Relaxed structures: InGaPAs

One point defect at a time was put into InGaPAs: P vacancy (site 1 of 2); In-on-As antisite (site 2 of 2). The perfect cell has 24 atoms. Its lattice was held, and the atoms relaxed.

InGaPAs (P2), relaxed in r2SCAN+D4:
{"group": "P2", "cell": {"a": 5.744, "b": 5.8, "c": 9.067, "beta": 108.36}, "sites": [["As", "1a", 0, 0.7704, 0], ["As", "2e", 0.1654, 0.2293, 0.3355], ["Ga", "1d", 0.5, 0.9883, 0.5], ["Ga", "2e", 0.1777, 0.002, 0.8332], ["In", "1b", 0, 0.5156, 0.5], ["In", "2e", 0.3405, 0.4965, 0.1667], ["P", "1c", 0.5, 0.2286, 0], ["P", "2e", 0.3367, 0.7707, 0.6686]]}

A neutral P vacancy (site 1 of 2) in InGaPAs (P2), 24-atom cell, spin-polarized, relaxed in r2SCAN:
23
Lattice="5.7662 -5.8209 -0.0063 5.7662 5.8209 -0.0063 -2.8926 0 8.6405" pbc="T T T"
P 8.687 -1.348 0.071
As 5.603 1.405 0.15
Ga 1.154 -0.281 1.147
Ga 7.22 -0.003 1.414
In 4.3 -2.866 1.49
In 3.916 2.744 1.823
As 5.823 -1.335 2.943
P 8.655 1.339 2.859
As 5.721 4.424 2.916
In 1.799 2.739 3.998
Ga 4.366 -5.7 4.332
Ga 4.377 0.17 4.314
In 7.249 2.843 4.368
P 0.165 1.411 5.623
As 2.91 -1.269 5.747
As 2.886 4.493 5.706
P 5.766 1.367 5.853
In 4.521 -2.839 7.097
Ga 1.381 0.046 7.19
Ga 7.134 -0.048 7.204
In 4.268 2.912 7.258
As 2.885 -4.395 8.54
P -0.003 -1.325 8.635

A neutral P vacancy (site 1 of 2) in InGaPAs (P2), 24-atom cell, spin-polarized, relaxed in PBEsol:
23
Lattice="5.7492 -5.7976 -0.0057 5.7492 5.7976 -0.0057 -2.8832 0 8.6134" pbc="T T T"
P 8.693 -1.404 0.116
As 5.601 1.387 0.149
Ga 1.141 -0.26 1.145
Ga 7.22 -0.025 1.4
In 4.281 -2.845 1.488
In 3.923 2.624 1.892
P 8.626 1.334 2.848
As 5.804 -1.314 2.938
As 5.692 4.384 2.914
In 1.746 2.713 3.992
Ga 4.372 0.274 4.222
Ga 4.342 -5.682 4.313
In 1.503 -2.952 4.38
P 0.145 1.4 5.611
As 2.939 -1.206 5.691
As 2.86 4.463 5.678
P 5.761 1.369 5.844
In 4.506 -2.803 7.069
Ga 7.097 -0.077 7.197
Ga 1.382 0.044 7.159
In 4.259 2.912 7.237
As 2.857 -4.36 8.491
P -0.002 -1.308 8.608

A neutral P vacancy (site 1 of 2) in InGaPAs (P2), 24-atom cell, spin-polarized, relaxed in r2SCAN+D4:
23
Lattice="5.7444 -5.8 -0.0053 5.7444 5.8 -0.0053 -2.8802 0 8.608" pbc="T T T"
P 2.882 -1.315 -0.001
P 8.657 -1.346 0.075
As 5.582 1.398 0.154
Ga 1.156 -0.269 1.15
Ga 7.193 -0.007 1.411
In 4.287 -2.854 1.487
In 3.896 2.72 1.819
P 8.622 1.333 2.848
As 5.805 -1.332 2.943
As 5.696 4.406 2.902
In 1.801 2.713 3.982
Ga 4.348 -5.682 4.315
Ga 4.354 0.181 4.29
In 7.22 2.833 4.353
P 0.166 1.404 5.598
As 2.9 -1.26 5.721
As 2.872 4.474 5.683
P 5.74 1.365 5.834
In 4.508 -2.824 7.065
Ga 1.378 0.046 7.162
Ga 7.107 -0.048 7.178
In 4.252 2.907 7.239
As 2.877 -4.374 8.504

A neutral In-on-As antisite (site 2 of 2) in InGaPAs (P2), 24-atom cell, relaxed in r2SCAN:
24
Lattice="5.7662 -5.8209 -0.0063 5.7662 5.8209 -0.0063 -2.8926 0 8.6405" pbc="T T T"
P 8.695 -1.363 0.097
Ga 1.588 0.034 1.276
In 4.283 -2.878 1.433
In 4.354 2.781 1.436
Ga 7.299 -0.039 1.466
As 5.773 -1.33 2.889
P 2.877 1.331 2.854
P 8.68 1.325 2.855
In 5.812 4.655 2.919
Ga 4.286 0.038 4.282
In 7.131 2.63 4.313
In 1.431 2.837 4.314
Ga 4.258 -5.688 4.477
As 2.789 -1.365 5.615
P 5.677 1.251 5.816
P -0.031 1.429 5.837
As 2.798 4.501 5.801
Ga 1.401 -0.003 7.115
In 4.341 -2.779 7.198
In 4.359 2.953 7.188
Ga 7.1 -0.03 7.265
As 2.875 -4.421 8.582
P 0.068 -1.316 8.557
As 2.939 1.266 8.591

A neutral In-on-As antisite (site 2 of 2) in InGaPAs (P2), 24-atom cell, relaxed in PBEsol:
24
Lattice="5.7492 -5.7976 -0.0057 5.7492 5.7976 -0.0057 -2.8832 0 8.6134" pbc="T T T"
P 8.672 -1.365 0.102
Ga 1.585 0.037 1.264
In 4.275 -2.868 1.429
In 4.353 2.784 1.439
Ga 7.283 -0.038 1.463
P 2.868 1.325 2.838
P 8.663 1.318 2.848
As 5.758 -1.324 2.883
In 5.8 4.641 2.919
Ga 4.27 0.043 4.269
In 7.1 2.618 4.295
In 1.425 2.814 4.296
Ga 4.241 -5.656 4.473
As 2.776 -1.366 5.59
P 5.658 1.243 5.802
P -0.035 1.427 5.825
As 2.787 4.476 5.778
Ga 1.397 -0.006 7.091
In 4.329 -2.75 7.175
Ga 7.075 -0.034 7.245
In 4.347 2.941 7.166
As 2.87 -4.402 8.548
P 0.069 -1.319 8.532
As 2.931 1.259 8.565

A neutral In-on-As antisite (site 2 of 2) in InGaPAs (P2), 24-atom cell, relaxed in r2SCAN+D4:
24
Lattice="5.7444 -5.8 -0.0053 5.7444 5.8 -0.0053 -2.8802 0 8.608" pbc="T T T"
P 8.667 -1.361 0.103
Ga 1.583 0.037 1.266
In 4.267 -2.868 1.429
In 4.349 2.771 1.435
Ga 7.274 -0.04 1.463
P 2.867 1.326 2.842
P 8.649 1.319 2.847
As 5.752 -1.325 2.88
In 5.793 4.646 2.911
Ga 4.267 0.037 4.266
In 7.095 2.616 4.294
In 1.427 2.825 4.296
Ga 4.241 -5.664 4.466
As 2.773 -1.364 5.588
P 5.652 1.242 5.797
P -0.031 1.427 5.818
As 2.787 4.485 5.779
Ga 1.398 -0.003 7.087
In 4.325 -2.761 7.172
Ga 7.074 -0.03 7.241
In 4.344 2.944 7.162
As 2.866 -4.403 8.549
P 0.071 -1.312 8.524
As 2.933 1.257 8.558
